Ga8P5Bi2Sb (R3m)

This crystal was derived from In8P5As2Sb (R3m; itself made from InP by substitution) by replacing In by Ga, then replacing As by Bi.

How was it computed?
We optimised the atoms and lattice with plane-wave PBEsol in VASP, keeping the symmetry. For comparison we relaxed it with the machine-learned potential PET-OMAD-S.

Computing times, on virtual CPUs of a shared server
Method | k-points | One run
PBEsol (VASP) | 9×9×9 | 6.9 min on 16 CPUs
PET-OMAD-S | n/a | under 1 s on 1 CPU
One run is the wall time to compute the 16-atom cell from scratch, at fixed geometry with those k-points, plus any analysis of its bands, orbitals and charges, which differs between methods.

The density of states is a broadened average over interpolated bands, and can be 20% or more from the value at the Fermi level itself. The formation energy's elemental references include orthorhombic P.

What does the calculation predict?
Property | PBEsol | PET-OMAD-S
Formation energy (eV/atom) | −0.149 | −0.164
Volume per atom (Å³) | 23.75 | 23.61
Bulk modulus (GPa) | n/a | 61
Density of states within 0.4 eV of E_F (states/eV per atom) | 0.12 | n/a

It has no band gap in PBEsol.

What is known of its stability?
At 0 K, PET-OMAD-S finds no imaginary vibration in a supercell of 64 atoms.

Where are the atoms?
Trigonal, R3m (No. 160, hexagonal axes), with a = 4.044 Å, c = 80.511 Å
P 3a (0, 0, 0.0300), 3a (0, 0, 0.7833), 3a (0, 0, 0.1548), 3a (0, 0, 0.9052), 3a (0, 0, 0.6585)
Bi 3a (0, 0, 0.4060), 3a (0, 0, 0.2811)
Ga 3a (0, 0, 0.0005), 3a (0, 0, 0.3719), 3a (0, 0, 0.7543), 3a (0, 0, 0.1254), 3a (0, 0, 0.4969), 3a (0, 0, 0.8759), 3a (0, 0, 0.2470), 3a (0, 0, 0.6294)
Sb 3a (0, 0, 0.5298)